Relaxed structures: FeP2

Films of FeP2 with (010) faces were cut to different thicknesses. Each has the bulk's composition, and bare surfaces. The in-plane lattice was held at the bulk's, and all atoms relaxed.

The (010) surface of FeP2 (Pnnm), 8.5 Å film, relaxed in r2SCAN (VASP) (doubtful):
9
Lattice="2.7166 0 0 0 4.9253 0 0 0 20.1348" pbc="T T F"
P 1.358 3.32 6.458
Fe 0 4.88 7.37
P 1.358 1.645 7.948
P 0 4.072 9.346
Fe 1.358 2.463 10.067
P 0 0.854 10.789
P 1.358 3.281 12.187
Fe 0 0.045 12.765
P 1.358 1.605 13.676

The (010) surface of FeP2 (Pnnm), 8.5 Å film, relaxed in PBE (VASP) (doubtful):
9
Lattice="2.7198 0 0 0 4.9605 0 0 0 20.1348" pbc="T T F"
P 1.36 3.351 6.439
Fe 0 4.919 7.366
P 1.36 1.664 7.95
P 0 4.101 9.336
Fe 1.36 2.48 10.067
P 0 0.86 10.799
P 1.36 3.297 12.185
Fe 0 0.041 12.769
P 1.36 1.609 13.696

The (010) surface of FeP2 (Pnnm), 11.3 Å film, relaxed in r2SCAN (VASP) (doubtful):
12
Lattice="2.7166 0 0 0 4.9253 0 0 0 22.9563" pbc="T T F"
P 1.358 3.316 6.465
Fe 0 4.878 7.371
P 1.358 1.643 7.957
P 0 4.082 9.347
Fe 1.358 2.468 10.075
P 0 0.852 10.8
P 1.358 3.315 12.156
Fe 0 0.006 12.881
P 1.358 1.619 13.609
P 0 4.105 15
Fe 1.358 2.416 15.586
P 0 0.853 16.492

The (010) surface of FeP2 (Pnnm), 11.3 Å film, relaxed in PBE (VASP) (doubtful):
12
Lattice="2.7198 0 0 0 4.9605 0 0 0 22.9563" pbc="T T F"
P 1.36 3.343 6.445
Fe 0 4.915 7.36
P 1.36 1.659 7.958
P 0 4.108 9.332
Fe 1.36 2.482 10.075
P 0 0.854 10.806
P 1.36 3.334 12.15
Fe 0 0.002 12.881
P 1.36 1.628 13.624
P 0 4.139 14.998
Fe 1.36 2.435 15.596
P 0 0.863 16.511

The (010) surface of FeP2 (Pnnm), 14.1 Å film, relaxed in r2SCAN (VASP) (doubtful):
15
Lattice="2.7166 0 0 0 4.9253 0 0 0 25.7779" pbc="T T F"
P 1.358 3.314 6.467
Fe 0 4.877 7.374
P 1.358 1.641 7.959
P 0 4.083 9.35
Fe 1.358 2.47 10.076
P 0 0.854 10.807
P 1.358 3.304 12.157
Fe 0 0 12.889
P 1.358 1.621 13.621
P 0 4.072 14.971
Fe 1.358 2.455 15.702
P 0 0.842 16.427
P 1.358 3.284 17.819
Fe 0 0.048 18.404
P 1.358 1.612 19.311

The (010) surface of FeP2 (Pnnm), 14.1 Å film, relaxed in PBE (VASP) (doubtful):
15
Lattice="2.7198 0 0 0 4.9605 0 0 0 25.7779" pbc="T T F"
P 1.36 3.344 6.444
Fe 0 4.917 7.361
P 1.36 1.66 7.958
P 0 4.114 9.334
Fe 1.36 2.489 10.071
P 0 0.86 10.813
P 1.36 3.325 12.147
Fe 0 0 12.889
P 1.36 1.635 13.631
P 0 4.1 14.965
Fe 1.36 2.472 15.707
P 0 0.847 16.444
P 1.36 3.301 17.82
Fe 0 0.043 18.417
P 1.36 1.617 19.334

The (010) surface of FeP2 (Pnnm), 16.9 Å film, relaxed in r2SCAN (VASP) (doubtful):
18
Lattice="2.7166 0 0 0 4.9253 0 0 0 28.5994" pbc="T T F"
P 1.358 3.315 6.469
Fe 0 4.878 7.376
P 1.358 1.642 7.961
P 0 4.084 9.353
Fe 1.358 2.47 10.08
P 0 0.855 10.81
P 1.358 3.303 12.161
Fe 0 4.923 12.891
P 1.358 1.619 13.628
P 0 4.082 14.971
Fe 1.358 2.461 15.709
P 0 0.84 16.438
P 1.358 3.317 17.79
Fe 0 0.008 18.52
P 1.358 1.621 19.246
P 0 4.105 20.638
Fe 1.358 2.415 21.223
P 0 0.852 22.13

The (010) surface of FeP2 (Pnnm), 16.9 Å film, relaxed in PBE (VASP) (doubtful):
18
Lattice="2.7198 0 0 0 4.9605 0 0 0 28.5994" pbc="T T F"
P 1.36 3.343 6.444
Fe 0 4.916 7.361
P 1.36 1.659 7.958
P 0 4.113 9.334
Fe 1.36 2.486 10.072
P 0 0.859 10.812
P 1.36 3.321 12.149
Fe 0 4.956 12.886
P 1.36 1.63 13.637
P 0 4.11 14.963
Fe 1.36 2.475 15.713
P 0 0.841 16.451
P 1.36 3.34 17.788
Fe 0 0.006 18.528
P 1.36 1.632 19.266
P 0 4.139 20.642
Fe 1.36 2.436 21.239
P 0 0.863 22.155
